Crystal record: Cs6KNaS4 (I-42m)

This crystal was derived from Cs3KS2 (P-4m2) by replacing 50% of the K by Na in an ordered pattern.

VASP relaxed the cell in HSE06, with PBE PAW potentials (Na_pv, S, K_sv, Cs_sv), a 450 eV cutoff, Gaussian smearing of 0.02 eV, 25% exact exchange screened at 0.2 1/Å, and energies, forces and stresses corrected to twice the k-points along each axis by r2SCAN's change. A copy was also relaxed with r2SCAN (VASP).

Computing times, on virtual CPUs of a shared Intel Xeon server
Method | k-points | One run
HSE06 (VASP) | 2×2×2 | 5.4 min on 4 CPUs
r2SCAN (VASP) | 4×4×4 | 4.8 min on 2 CPUs
r2SCAN+D4 (VASP) | 4×4×4 | 6 min on 2 CPUs
DD-r2SCANH (VASP) | 2×2×2 | 3.3 min on 6 CPUs
One run is the wall time to compute the 12-atom cell from scratch, at fixed geometry with those k-points, plus any analysis of its bands, orbitals and charges, which differs between methods. One run of DD-r2SCANH (VASP) leaves out the run for its permittivity. Semilocal runs correct the energies, forces and stresses of HSE06 (VASP) for a coarse k-mesh, and a single run's time leaves them out.

A machine-learned potential finds that this structure, once disturbed, distorts and gains at least 21 meV per atom. The formation energy's elemental references include the S8 molecule. The HSE06 k-mesh is coarse, which can put its gap about 0.05 eV off.

The crystal is tetragonal (I-42m). Its primitive cell in extended XYZ format, in Å:
12
Lattice="-5.6213 5.6213 0 -5.6213 -5.6213 0 5.6213 0 7.9298" pbc="T T T"
S -5.621 -2.919 2.101
S -5.621 2.919 2.101
S 2.702 0 5.829
S -2.702 0 5.829
Na 0 0 3.965
K -5.621 0 3.965
Cs -5.621 0 7.92
Cs -5.621 0 0.01
Cs -2.811 -2.811 0
Cs -2.811 2.811 0
Cs -2.811 -2.811 3.965
Cs -2.811 2.811 3.965

Property | Method and value
Band gap (eV) | HSE06 gives 2.69, r2SCAN gives 2.14
Formation energy (eV/atom) | HSE06 gives −1.031, r2SCAN gives −1.169
Volume per atom (Å³) | HSE06 gives 41.76, r2SCAN gives 41.77
Harmonic-mean electron mass (m_e) | r2SCAN gives 0.370

In HSE06 the gap is indirect; the valence edge is mainly S p; the conduction edge is mainly Cs s and S s. The hybrid DD-r2SCANH in the program VASP disagrees on the band gap, giving 3.68 eV. LDA in the program GPAW disagrees on the volume per atom, giving 37.57 Å³.

At 0 K, PBEsol in the program VASP finds a vibration that is very soft or unstable, though BEEF-vdW in the program VASP finds no imaginary vibration at the zone centre.